Relaxed structures: CsZnP

A uniaxial stress strained CsZnP along [1-100]. Positive strain is tensile. Indices refer to the conventional cell of the ordered crystal (P-6m2). The atoms and the rest of the lattice relaxed, so that the only stress is the imposed one.

CsZnP (P-6m2), relaxed in PBEsol+D3(BJ) (GPAW):
{"group": "P-6m2", "cell": {"a": 4.026, "c": 5.59}, "sites": [["Cs", "1a", 0, 0, 0], ["P", "1f", "2/3", "1/3", 0.5], ["Zn", "1d", "1/3", "2/3", 0.5]]}

CsZnP (P-6m2), relaxed in r2SCAN+D3(BJ) (GPAW):
{"group": "P-6m2", "cell": {"a": 4.07, "c": 5.789}, "sites": [["Cs", "1a", 0, 0, 0], ["P", "1f", "2/3", "1/3", 0.5], ["Zn", "1d", "1/3", "2/3", 0.5]]}

CsZnP (P-6m2), relaxed in vdW-DF2 (SIESTA):
{"group": "P-6m2", "cell": {"a": 4.259, "c": 5.848}, "sites": [["Cs", "1a", 0, 0, 0], ["P", "1f", "2/3", "1/3", 0.5], ["Zn", "1d", "1/3", "2/3", 0.5]]}

CsZnP (P-6m2), -0.8% uniaxial strain along [1-100], relaxed in HSE06 (our DFT code):
{"group": "Amm2", "cell": {"a": 5.829, "b": 4.138, "c": 7.094}, "sites": [["Cs", "2a", 0, 0, 0], ["P", "2b", 0.5, 0, 0.6671], ["Zn", "2b", 0.5, 0, 0.333]]}

CsZnP (P-6m2), -0.8% uniaxial strain along [1-100], relaxed in PBEsol (VASP):
{"group": "Amm2", "cell": {"a": 5.713, "b": 4.083, "c": 6.998}, "sites": [["Cs", "2a", 0, 0, 0.0001], ["P", "2b", 0.5, 0, 0.6671], ["Zn", "2b", 0.5, 0, 0.3328]]}

CsZnP (P-6m2), -0.8% uniaxial strain along [1-100], relaxed in r2SCAN (our DFT code):
{"group": "Amm2", "cell": {"a": 5.839, "b": 4.104, "c": 7.036}, "sites": [["Cs", "2a", 0, 0, 0.0001], ["P", "2b", 0.5, 0, 0.667], ["Zn", "2b", 0.5, 0, 0.3329]]}

CsZnP (P-6m2), -0.8% uniaxial strain along [1-100], relaxed in PBEsol+D3(BJ) (GPAW):
{"group": "Amm2", "cell": {"a": 5.596, "b": 4.037, "c": 6.918}, "sites": [["Cs", "2a", 0, 0, 0.0002], ["P", "2b", 0.5, 0, 0.6671], ["Zn", "2b", 0.5, 0, 0.3327]]}

CsZnP (P-6m2), -0.8% uniaxial strain along [1-100], relaxed in r2SCAN+D3(BJ) (GPAW):
{"group": "Amm2", "cell": {"a": 5.794, "b": 4.079, "c": 6.992}, "sites": [["Cs", "2a", 0, 0, 0.0002], ["P", "2b", 0.5, 0, 0.667], ["Zn", "2b", 0.5, 0, 0.3328]]}

CsZnP (P-6m2), -0.8% uniaxial strain along [1-100], relaxed in r2SCAN0+SOC (our DFT code):
{"group": "Amm2", "cell": {"a": 5.825, "b": 4.108, "c": 7.042}, "sites": [["Cs", "2a", 0, 0, 0.0001], ["P", "2b", 0.5, 0, 0.667], ["Zn", "2b", 0.5, 0, 0.3329]]}

CsZnP (P-6m2), -0.8% uniaxial strain along [1-100], relaxed in vdW-DF2 (SIESTA):
{"group": "Amm2", "cell": {"a": 5.854, "b": 4.269, "c": 7.318}, "sites": [["Cs", "2a", 0, 0, 0.9998], ["P", "2b", 0.5, 0, 0.6671], ["Zn", "2b", 0.5, 0, 0.3332]]}

CsZnP (P-6m2), -1.6% uniaxial strain along [1-100], relaxed in HSE06 (our DFT code):
{"group": "Amm2", "cell": {"a": 5.833, "b": 4.148, "c": 7.037}, "sites": [["Cs", "2a", 0, 0, 0], ["P", "2b", 0.5, 0, 0.6675], ["Zn", "2b", 0.5, 0, 0.3325]]}

CsZnP (P-6m2), -1.6% uniaxial strain along [1-100], relaxed in PBEsol (VASP):
{"group": "Amm2", "cell": {"a": 5.718, "b": 4.093, "c": 6.941}, "sites": [["Cs", "2a", 0, 0, 0.0002], ["P", "2b", 0.5, 0, 0.6675], ["Zn", "2b", 0.5, 0, 0.3323]]}

CsZnP (P-6m2), -1.6% uniaxial strain along [1-100], relaxed in r2SCAN (our DFT code):
{"group": "Amm2", "cell": {"a": 5.844, "b": 4.114, "c": 6.979}, "sites": [["Cs", "2a", 0, 0, 0.0003], ["P", "2b", 0.5, 0, 0.6674], ["Zn", "2b", 0.5, 0, 0.3323]]}

CsZnP (P-6m2), -1.6% uniaxial strain along [1-100], relaxed in PBEsol+D3(BJ) (GPAW):
{"group": "Amm2", "cell": {"a": 5.601, "b": 4.048, "c": 6.862}, "sites": [["Cs", "2a", 0, 0, 0.0004], ["P", "2b", 0.5, 0, 0.6675], ["Zn", "2b", 0.5, 0, 0.3321]]}

CsZnP (P-6m2), -1.6% uniaxial strain along [1-100], relaxed in r2SCAN+D3(BJ) (GPAW):
{"group": "Amm2", "cell": {"a": 5.799, "b": 4.089, "c": 6.936}, "sites": [["Cs", "2a", 0, 0, 0.0004], ["P", "2b", 0.5, 0, 0.6674], ["Zn", "2b", 0.5, 0, 0.3322]]}

CsZnP (P-6m2), -1.6% uniaxial strain along [1-100], relaxed in r2SCAN0+SOC (our DFT code):
{"group": "Amm2", "cell": {"a": 5.83, "b": 4.118, "c": 6.985}, "sites": [["Cs", "2a", 0, 0, 0.0003], ["P", "2b", 0.5, 0, 0.6674], ["Zn", "2b", 0.5, 0, 0.3324]]}

CsZnP (P-6m2), -1.6% uniaxial strain along [1-100], relaxed in vdW-DF2 (SIESTA):
{"group": "Amm2", "cell": {"a": 5.859, "b": 4.279, "c": 7.259}, "sites": [["Cs", "2a", 0, 0, 0.0003], ["P", "2b", 0.5, 0, 0.6672], ["Zn", "2b", 0.5, 0, 0.3325]]}

CsZnP (P-6m2), -2.4% uniaxial strain along [1-100], relaxed in HSE06 (our DFT code):
{"group": "Amm2", "cell": {"a": 5.837, "b": 4.159, "c": 6.98}, "sites": [["Cs", "2a", 0, 0, 0], ["P", "2b", 0.5, 0, 0.668], ["Zn", "2b", 0.5, 0, 0.332]]}

CsZnP (P-6m2), -2.4% uniaxial strain along [1-100], relaxed in PBEsol (VASP):
{"group": "Amm2", "cell": {"a": 5.722, "b": 4.104, "c": 6.885}, "sites": [["Cs", "2a", 0, 0, 0.0004], ["P", "2b", 0.5, 0, 0.6679], ["Zn", "2b", 0.5, 0, 0.3317]]}

CsZnP (P-6m2), -2.4% uniaxial strain along [1-100], relaxed in r2SCAN (our DFT code):
{"group": "Amm2", "cell": {"a": 5.848, "b": 4.124, "c": 6.922}, "sites": [["Cs", "2a", 0, 0, 0.0005], ["P", "2b", 0.5, 0, 0.6678], ["Zn", "2b", 0.5, 0, 0.3317]]}

CsZnP (P-6m2), -2.4% uniaxial strain along [1-100], relaxed in PBEsol+D3(BJ) (GPAW):
{"group": "Amm2", "cell": {"a": 5.606, "b": 4.059, "c": 6.806}, "sites": [["Cs", "2a", 0, 0, 0.0006], ["P", "2b", 0.5, 0, 0.668], ["Zn", "2b", 0.5, 0, 0.3314]]}

CsZnP (P-6m2), -2.4% uniaxial strain along [1-100], relaxed in r2SCAN+D3(BJ) (GPAW):
{"group": "Amm2", "cell": {"a": 5.803, "b": 4.1, "c": 6.879}, "sites": [["Cs", "2a", 0, 0, 0.0007], ["P", "2b", 0.5, 0, 0.6678], ["Zn", "2b", 0.5, 0, 0.3316]]}

CsZnP (P-6m2), -2.4% uniaxial strain along [1-100], relaxed in r2SCAN0+SOC (our DFT code):
{"group": "Amm2", "cell": {"a": 5.834, "b": 4.128, "c": 6.928}, "sites": [["Cs", "2a", 0, 0, 0.0004], ["P", "2b", 0.5, 0, 0.6678], ["Zn", "2b", 0.5, 0, 0.3317]]}

CsZnP (P-6m2), -2.4% uniaxial strain along [1-100], relaxed in vdW-DF2 (SIESTA):
{"group": "Amm2", "cell": {"a": 5.867, "b": 4.29, "c": 7.2}, "sites": [["Cs", "2a", 0, 0, 0.0001], ["P", "2b", 0.5, 0, 0.6676], ["Zn", "2b", 0.5, 0, 0.3323]]}

CsZnP (P-6m2), -2.4% uniaxial strain along [1-100], other dimensions held, relaxed in HSE06 (our DFT code):
{"group": "Amm2", "cell": {"a": 5.824, "b": 4.129, "c": 6.98}, "sites": [["Cs", "2a", 0, 0, 0], ["P", "2b", 0.5, 0, 0.6677], ["Zn", "2b", 0.5, 0, 0.3323]]}

CsZnP (P-6m2), -2.4% uniaxial strain along [1-100], other dimensions held, relaxed in PBEsol (VASP):
{"group": "Amm2", "cell": {"a": 5.708, "b": 4.073, "c": 6.885}, "sites": [["Cs", "2a", 0, 0, 0.0003], ["P", "2b", 0.5, 0, 0.6677], ["Zn", "2b", 0.5, 0, 0.3321]]}

CsZnP (P-6m2), -2.4% uniaxial strain along [1-100], other dimensions held, relaxed in r2SCAN (our DFT code):
{"group": "Amm2", "cell": {"a": 5.835, "b": 4.095, "c": 6.922}, "sites": [["Cs", "2a", 0, 0, 0.0004], ["P", "2b", 0.5, 0, 0.6675], ["Zn", "2b", 0.5, 0, 0.3321]]}

CsZnP (P-6m2), -2.4% uniaxial strain along [1-100], other dimensions held, relaxed in PBEsol+D3(BJ) (GPAW):
{"group": "Amm2", "cell": {"a": 5.591, "b": 4.026, "c": 6.806}, "sites": [["Cs", "2a", 0, 0, 0.0005], ["P", "2b", 0.5, 0, 0.6677], ["Zn", "2b", 0.5, 0, 0.3318]]}

CsZnP (P-6m2), -2.4% uniaxial strain along [1-100], other dimensions held, relaxed in r2SCAN+D3(BJ) (GPAW):
{"group": "Amm2", "cell": {"a": 5.789, "b": 4.07, "c": 6.879}, "sites": [["Cs", "2a", 0, 0, 0.0005], ["P", "2b", 0.5, 0, 0.6675], ["Zn", "2b", 0.5, 0, 0.3319]]}

CsZnP (P-6m2), -2.4% uniaxial strain along [1-100], other dimensions held, relaxed in r2SCAN0+SOC (our DFT code):
{"group": "Amm2", "cell": {"a": 5.821, "b": 4.098, "c": 6.928}, "sites": [["Cs", "2a", 0, 0, 0.0004], ["P", "2b", 0.5, 0, 0.6676], ["Zn", "2b", 0.5, 0, 0.3321]]}

CsZnP (P-6m2), -2.4% uniaxial strain along [1-100], other dimensions held, relaxed in vdW-DF2 (SIESTA):
{"group": "Amm2", "cell": {"a": 5.848, "b": 4.259, "c": 7.2}, "sites": [["Cs", "2a", 0, 0, 0.0002], ["P", "2b", 0.5, 0, 0.6673], ["Zn", "2b", 0.5, 0, 0.3324]]}
